Relaxed structures: FeZnTe2

A uniaxial stress strained FeZnTe2 along [110]. Positive strain is tensile. The atoms and the rest of the lattice relaxed, so that the only stress is the imposed one.

FeZnTe2 (P-4m2), spin-polarized, relaxed in rev-vdW-DF2 (VASP):
{"group": "P-4m2", "cell": {"a": 4.041, "c": 6.09}, "sites": [["Fe", "1a", 0, 0, 0], ["Te", "2g", 0, 0.5, 0.2841], ["Zn", "1b", 0.5, 0.5, 0]]}

FeZnTe2 (P-4m2), +1.2% uniaxial strain along [110], spin-polarized, relaxed in rev-vdW-DF2 (VASP):
{"group": "C222", "cell": {"a": 5.682, "b": 5.783, "c": 6.077}, "sites": [["Fe", "2a", 0, 0, 0], ["Te", "4k", 0.25, 0.25, 0.7163], ["Zn", "2b", 0, 0.5, 0]]}

FeZnTe2 (P-4m2), +2.4% uniaxial strain along [110], spin-polarized, relaxed in rev-vdW-DF2 (VASP):
{"group": "C222", "cell": {"a": 5.65, "b": 5.851, "c": 6.061}, "sites": [["Fe", "2a", 0, 0, 0], ["Te", "4k", 0.25, 0.25, 0.7165], ["Zn", "2b", 0, 0.5, 0]]}

FeZnTe2 (P-4m2), +3.6% uniaxial strain along [110], spin-polarized, relaxed in rev-vdW-DF2 (VASP):
{"group": "C222", "cell": {"a": 5.621, "b": 5.92, "c": 6.046}, "sites": [["Fe", "2a", 0, 0, 0], ["Te", "4k", 0.25, 0.25, 0.7169], ["Zn", "2b", 0, 0.5, 0]]}

FeZnTe2 (P-4m2), +3.6% uniaxial strain along [110], other dimensions held, spin-polarized, relaxed in rev-vdW-DF2 (VASP):
{"group": "C222", "cell": {"a": 5.714, "b": 5.92, "c": 6.09}, "sites": [["Fe", "2a", 0, 0, 0], ["Te", "4k", 0.25, 0.25, 0.7208], ["Zn", "2b", 0, 0.5, 0]]}
